Relaxed structures: Na2Ga2GeS6

One point defect at a time was put into Na2Ga2GeS6: S vacancy (site 3 of 3); Ga vacancy; Na interstitial. The perfect cell has 44 atoms. Its lattice was held, and the atoms relaxed.

A neutral S vacancy (site 3 of 3) in Na2Ga2GeS6 (Fdd2), 44-atom cell, relaxed in HSE06:
43
Lattice="0 0 7.4128 12.5606 0 0 -6.2803 11.3776 0" pbc="T T T"
Na 7.019 6.837 0.051
S 4.63 0.415 0.567
S 1.835 10.496 0.651
S 2.108 6.741 0.922
S 4.029 3.915 1.13
S -4.06 8.855 1.317
S 10.454 2.684 1.501
Ga 8.197 2.934 1.596
Ga -1.879 8.386 1.572
Na 4.41 10.894 1.826
Ge 0.093 11.237 1.818
Na 2.455 1.603 2.131
S 7.642 5.076 2.312
S -1.506 6.296 2.461
S 7.107 1.526 3.081
S 5.305 8.48 3.105
S -0.687 9.621 3.106
Ga 7.515 8.837 3.358
Na 1.049 6.622 3.527
Ga -1.276 2.936 3.626
S 0.915 3.615 3.628
Na 5.291 4.547 3.68
Ge 9.27 5.774 3.661
S -4.542 10.951 4.182
S 10.909 0.802 4.402
S -4.033 7.445 4.896
S 9.952 4.177 5.022
S 2.195 8.739 5.027
S 4.094 2.42 5.075
Ga 4.424 8.358 5.199
Ge 0.093 0.105 5.575
Na 8.345 0.51 5.563
Ga 2.012 3.185 5.594
Na -2.189 10.301 5.559
S 4.757 6.175 5.91
S 5.585 9.735 6.72
S 0.827 1.717 6.949
S 7.336 2.835 6.912
S -0.961 8.159 6.898
Ge 2.977 5.175 6.978
Ga 5.125 2.493 7.122
Ga 1.279 8.465 7.096
Na -1.316 5.05 7.399

A neutral S vacancy (site 3 of 3) in Na2Ga2GeS6 (Fdd2), 44-atom cell, relaxed in PBEsol:
43
Lattice="0 0 7.3041 12.5349 0 0 -6.2674 11.219 0" pbc="T T T"
Na 7.025 6.756 0.023
S 4.589 0.364 0.567
S 1.849 10.411 0.649
S 2.206 6.726 0.975
S 3.978 3.836 1.157
S -4.012 8.775 1.258
S 10.399 2.604 1.441
Ga -1.847 8.246 1.535
Ga 8.152 2.915 1.56
Na 4.424 10.737 1.778
Ge 0.084 11.088 1.826
Na 2.417 1.568 2.086
S 7.606 5.055 2.262
S -1.481 6.156 2.413
S 5.324 8.328 3.017
S 7.021 1.579 3.077
S -0.638 9.425 3.1
Ga 7.52 8.729 3.293
S 0.879 3.583 3.548
Na 1.021 6.574 3.512
Ga -1.301 2.881 3.561
Na 5.296 4.431 3.625
Ge 9.252 5.695 3.623
S -4.519 10.839 4.116
S 10.861 0.75 4.337
S -3.97 7.398 4.858
S 2.223 8.672 4.932
S 4.037 2.346 4.986
S 9.865 4.053 4.974
Ga 4.44 8.236 5.111
Ge 0.09 0.104 5.518
Na 8.3 0.532 5.465
Ga 1.977 3.148 5.511
Na -2.195 10.118 5.467
S 4.767 6.06 5.812
S 5.622 9.547 6.661
S 7.274 2.846 6.772
S -0.911 8.001 6.762
S 0.765 1.747 6.899
Ge 2.959 5.12 6.889
Ga 5.079 2.444 7.026
Ga 1.313 8.376 7.002
Na -1.232 4.909 7.249

A neutral S vacancy (site 3 of 3) in Na2Ga2GeS6 (Fdd2), 44-atom cell, relaxed in r2SCAN:
43
Lattice="0 0 7.3187 12.6165 0 0 -6.3082 11.3366 0" pbc="T T T"
Na 7.028 6.852 0.042
S 4.648 0.395 0.559
S 1.852 10.481 0.672
S 2.179 6.761 0.951
S 4.034 3.888 1.134
S -4.033 8.841 1.266
S 10.466 2.653 1.455
Ga -1.861 8.345 1.545
Ga 8.213 2.941 1.552
Na 4.451 10.879 1.787
Ge 0.087 11.205 1.822
Na 2.481 1.6 2.123
S 7.681 5.086 2.265
S -1.504 6.262 2.44
S 5.356 8.44 3.02
S 7.107 1.565 3.062
S -0.683 9.574 3.1
Ga 7.56 8.816 3.291
Na 1.037 6.608 3.515
Ga -1.31 2.913 3.576
S 0.88 3.599 3.568
Na 5.351 4.472 3.629
Ge 9.312 5.759 3.629
S -4.577 10.93 4.117
S 10.939 0.789 4.376
S -4.041 7.447 4.851
S 2.239 8.736 4.944
S 4.065 2.391 4.987
S 9.972 4.143 4.979
Ga 4.461 8.319 5.108
Ge 0.089 0.102 5.527
Na 8.352 0.496 5.479
Ga 1.999 3.177 5.524
Na -2.247 10.209 5.5
S 4.775 6.136 5.81
S 5.628 9.669 6.653
S 7.325 2.84 6.785
S -0.913 8.108 6.79
S 0.826 1.719 6.903
Ge 2.983 5.167 6.899
Ga 5.123 2.472 7.021
Ga 1.319 8.454 7.012
Na -1.254 5 7.295

A neutral Ga vacancy in Na2Ga2GeS6 (Fdd2), 44-atom cell, spin-polarized, relaxed in HSE06:
43
Lattice="0 0 7.4128 12.5606 0 0 -6.2803 11.3776 0" pbc="T T T"
S 0.894 10.433 0.558
S 2.571 7.659 0.667
S 4.163 0.869 1.018
S 3.834 4.262 1.219
S 10.291 2.433 1.317
S -3.924 8.882 1.375
Ga 8.121 2.963 1.531
Na 3.967 9.971 1.64
Na 1.551 0.646 1.788
Ga -1.75 8.565 1.833
Ge 5.94 0.151 2.081
S 7.8 5.137 2.254
S -1.278 6.349 2.265
S 0.854 3.006 3.134
S 7.1 1.663 3.174
S 5.522 8.254 3.158
Ga -1.346 2.585 3.4
Ga 7.697 8.706 3.44
Ge -3.016 5.693 3.532
S -0.881 9.902 3.481
Na 5.418 4.428 3.692
Na 1.222 6.857 3.657
S 10.779 0.461 4.194
S -4.515 10.819 4.286
S 10.14 4.022 4.841
S -3.649 7.349 4.861
S 4.018 2.437 5.168
Ga 1.824 2.992 5.198
Ga 4.611 8.316 5.236
S 2.433 8.744 5.369
Ge 6.251 11.355 5.467
Na 8.265 0.389 5.57
S 1.511 5.137 5.946
S 5.069 6.158 5.913
Na -2.254 10.923 5.878
S 0.604 1.705 6.7
S 5.723 9.665 6.777
S 7.096 2.811 6.943
Ge 3.269 5.823 7.178
Ga 4.858 2.744 7.271
S -0.562 9.11 7.327
Na -0.828 4.417 7.392
Na 7.402 6.801 7.353

A neutral Ga vacancy in Na2Ga2GeS6 (Fdd2), 44-atom cell, spin-polarized, relaxed in PBEsol:
43
Lattice="0 0 7.3041 12.5349 0 0 -6.2674 11.219 0" pbc="T T T"
S 0.936 10.283 0.563
S 2.581 7.598 0.737
S 4.133 0.822 1.024
S 10.229 2.323 1.249
S 3.715 4.146 1.23
S -3.888 8.767 1.32
Ga 8.078 2.918 1.511
Na 3.996 9.936 1.645
Na 1.507 0.596 1.716
Ga -1.725 8.415 1.807
Ge 5.933 0.14 2.088
S 7.775 5.092 2.215
S -1.245 6.205 2.225
S 0.822 2.98 3.021
S 5.533 8.106 3.09
S 7.053 1.685 3.19
Ga -1.36 2.517 3.325
Ga 7.703 8.581 3.387
Ge -3 5.595 3.502
Na 1.273 6.903 3.508
S -0.845 9.704 3.483
Na 5.378 4.385 3.602
S 10.75 0.394 4.114
S -4.47 10.696 4.211
S 10.065 3.885 4.798
S -3.585 7.28 4.827
S 3.984 2.383 5.049
Ga 1.802 2.981 5.084
Ga 4.62 8.207 5.172
S 2.455 8.683 5.339
Ge 6.255 11.191 5.398
Na 8.277 0.444 5.526
S 1.48 5.135 5.8
S 5.057 6.048 5.847
Na -2.243 10.722 5.816
S 0.57 1.739 6.609
S 5.778 9.497 6.731
S 7.041 2.811 6.816
Ge 3.228 5.754 7.092
Ga 4.808 2.695 7.156
Na 7.396 6.698 7.218
S -0.506 8.947 7.205
Na -0.832 4.338 7.266

A neutral Ga vacancy in Na2Ga2GeS6 (Fdd2), 44-atom cell, spin-polarized, relaxed in r2SCAN:
43
Lattice="0 0 7.3187 12.6165 0 0 -6.3082 11.3366 0" pbc="T T T"
S 0.904 10.412 0.547
S 2.592 7.627 0.743
S 4.167 0.862 1.041
S 3.827 4.234 1.236
S 10.293 2.389 1.258
S -3.903 8.865 1.345
Ga 8.136 2.959 1.497
Na 1.534 0.584 1.742
Na 3.959 9.992 1.664
Ga -1.734 8.522 1.811
Ge 5.964 0.151 2.082
S 7.838 5.129 2.222
S -1.28 6.305 2.232
S 0.834 2.995 3.046
S 5.589 8.224 3.09
S 7.124 1.676 3.16
Ga -1.362 2.562 3.327
Ga 7.758 8.676 3.403
Ge -3.025 5.663 3.504
Na 1.302 6.825 3.497
S -0.867 9.845 3.473
Na 5.475 4.376 3.659
S 10.839 0.44 4.127
S -4.521 10.783 4.257
S 10.174 3.969 4.792
S -3.647 7.326 4.834
S 4.002 2.42 5.082
Ga 1.814 3 5.108
Ga 4.641 8.292 5.152
S 2.468 8.754 5.231
Ge 6.283 11.314 5.417
Na 8.324 0.419 5.508
S 5.071 6.139 5.843
Na -2.25 10.87 5.823
S 1.512 5.148 5.852
S 0.593 1.729 6.627
S 5.74 9.625 6.727
S 7.083 2.82 6.829
Ge 3.269 5.808 7.111
Ga 4.849 2.727 7.181
S -0.532 9.057 7.218
Na -0.829 4.383 7.291
Na 7.393 6.823 7.271

A neutral Na interstitial in Na2Ga2GeS6 (Fdd2), 44-atom cell, spin-polarized, relaxed in HSE06:
45
Lattice="0 0 7.4128 12.5606 0 0 -6.2803 11.3776 0" pbc="T T T"
S 4.232 0.565 0.553
S 1.955 10.858 0.553
S 3.693 4.08 1.174
S 2.495 7.343 1.174
S 10.201 2.596 1.328
S -4.013 8.827 1.328
Ga 7.998 3.003 1.607
Ga -1.811 8.421 1.607
Ge 6.234 0.023 1.782
Na 1.909 0.981 1.82
Na 4.279 10.443 1.82
S 7.602 5.182 2.318
S -1.414 6.242 2.318
S 7.013 1.716 3.192
S 0.758 3.123 3.168
S 5.43 8.3 3.168
S -0.825 9.708 3.192
Ga -1.445 2.691 3.399
Ga 7.633 8.733 3.399
Na 3.094 5.712 3.542
Ge 9.374 5.712 3.536
S 10.755 0.56 4.217
S -4.567 10.864 4.217
Na 6.224 4.104 4.481
Na -0.036 7.319 4.481
S 9.987 4.056 4.878
S -3.799 7.367 4.878
S 3.905 2.642 5.023
S 2.283 8.781 5.023
Ga 1.698 3.004 5.226
Ga 4.49 8.42 5.226
Ge 12.514 0.023 5.454
Na 8.336 0.899 5.594
Na -2.148 10.525 5.594
S 1.361 5.195 5.936
S 4.827 6.229 5.936
S 0.548 1.726 6.739
S 5.64 9.698 6.739
S 6.97 3.002 6.972
S -0.783 8.421 6.972
Ga 4.737 2.586 7.162
Ga 1.45 8.838 7.162
Ge 3.094 5.712 7.255
Na -1.036 4.61 7.386
Na 7.224 6.814 7.386

A neutral Na interstitial in Na2Ga2GeS6 (Fdd2), 44-atom cell, spin-polarized, relaxed in PBEsol:
45
Lattice="0 0 7.3041 12.5349 0 0 -6.2674 11.219 0" pbc="T T T"
S 4.25 0.512 0.524
S 1.925 10.752 0.524
S 3.662 3.965 1.217
S 2.513 7.299 1.217
S 10.162 2.513 1.27
S -3.987 8.751 1.27
Ga 7.977 2.98 1.581
Ga -1.802 8.284 1.581
Ge 6.221 0.023 1.781
Na 1.936 1.008 1.783
Na 4.239 10.256 1.783
S 7.578 5.16 2.266
S -1.403 6.105 2.266
S 0.733 3.132 3.1
S 5.442 8.132 3.1
S 6.972 1.741 3.181
S -0.797 9.523 3.181
Ga -1.454 2.641 3.339
Ga 7.629 8.624 3.339
Na 3.088 5.632 3.54
Ge 9.355 5.632 3.507
S 10.72 0.513 4.154
S -4.545 10.751 4.154
Na 6.161 4.111 4.372
Na 0.014 7.154 4.372
S 9.917 3.946 4.842
S -3.742 7.319 4.842
S 3.884 2.588 4.906
S 2.291 8.677 4.906
Ga 1.687 2.966 5.152
Ga 4.488 8.298 5.152
Ge 12.489 0.023 5.405
Na 8.333 0.96 5.5
Na -2.158 10.304 5.5
S 1.351 5.144 5.877
S 4.824 6.121 5.877
S 0.512 1.746 6.687
S 5.663 9.518 6.687
S 6.949 3.028 6.839
S -0.774 8.237 6.839
Ga 4.737 2.546 7.039
Ga 1.438 8.719 7.039
Na -1.054 4.537 7.242
Ge 3.088 5.632 7.211
Na 7.229 6.727 7.242

A neutral Na interstitial in Na2Ga2GeS6 (Fdd2), 44-atom cell, spin-polarized, relaxed in r2SCAN:
45
Lattice="0 0 7.3187 12.6165 0 0 -6.3082 11.3366 0" pbc="T T T"
S 4.252 0.555 0.542
S 1.963 10.827 0.542
S 3.714 4.046 1.195
S 2.502 7.337 1.195
S 10.214 2.564 1.287
S -3.999 8.819 1.287
Ga 8.02 2.998 1.58
Ga -1.804 8.384 1.58
Ge 6.262 0.023 1.765
Na 1.923 0.985 1.795
Na 4.292 10.398 1.795
S 7.644 5.179 2.283
S -1.429 6.204 2.283
S 0.728 3.13 3.102
S 5.488 8.253 3.102
S 7.028 1.725 3.168
S -0.813 9.658 3.168
Ga -1.467 2.673 3.347
Ga 7.682 8.71 3.347
Na 3.108 5.691 3.523
Ge 9.416 5.691 3.515
S 10.804 0.546 4.174
S -4.589 10.837 4.174
Na 6.205 4.112 4.396
Na 0.01 7.271 4.396
S 10.02 4.02 4.844
S -3.804 7.363 4.844
S 3.894 2.634 4.923
S 2.321 8.749 4.923
Ga 1.693 3.001 5.15
Ga 4.522 8.382 5.15
Ge 12.57 0.023 5.411
Na 8.386 0.94 5.521
Na -2.171 10.443 5.521
S 1.369 5.182 5.878
S 4.847 6.2 5.878
S 0.544 1.741 6.681
S 5.671 9.642 6.681
S 6.976 3.013 6.861
S -0.761 8.37 6.861
Ga 4.75 2.572 7.055
Ga 1.465 8.811 7.055
Ge 3.108 5.691 7.201
Na -1.03 4.569 7.288
Na 7.245 6.813 7.288
